Relaxed structures: NiSbS

In NiSbS, one S atom in 8 was replaced by Cl or Se. All runs used one cell of 24 atoms, in which the atoms and the lattice relaxed.

Cl substituting for S in NiSbS (P213), 1 in 8, relaxed in PBEsol (VASP):
{"group": "R3", "cell": {"a": 8.35, "c": 20.208}, "sites": [["Cl", "3a", 0, 0, 0.692], ["Ni", "3a", 0, 0, 0.4891], ["Ni", "3a", 0, 0, 0.9879], ["Ni", "9b", 0.1473, 0.3379, 0.3364], ["Ni", "9b", 0.1535, 0.3492, 0.8362], ["S", "3a", 0, 0, 0.1883], ["S", "9b", 0.0858, 0.4133, 0.1027], ["S", "9b", 0.0861, 0.4106, 0.6034], ["Sb", "3a", 0, 0, 0.3146], ["Sb", "3a", 0, 0, 0.8279], ["Sb", "9b", 0.0872, 0.6722, 0.7274], ["Sb", "9b", 0.0883, 0.677, 0.2273]]}

Se substituting for S in NiSbS (P213), 1 in 8, relaxed in PBEsol (VASP):
{"group": "R3", "cell": {"a": 8.326, "c": 20.318}, "sites": [["Ni", "3a", 0, 0, 0.4897], ["Ni", "3a", 0, 0, 0.9893], ["Ni", "9b", 0.1484, 0.3392, 0.3364], ["Ni", "9b", 0.1524, 0.3481, 0.837], ["S", "3a", 0, 0, 0.1887], ["S", "9b", 0.0863, 0.413, 0.6035], ["S", "9b", 0.0868, 0.4142, 0.1036], ["Sb", "3a", 0, 0, 0.3141], ["Sb", "3a", 0, 0, 0.8201], ["Sb", "9b", 0.0868, 0.6735, 0.7283], ["Sb", "9b", 0.087, 0.6759, 0.2277], ["Se", "3a", 0, 0, 0.6887]]}
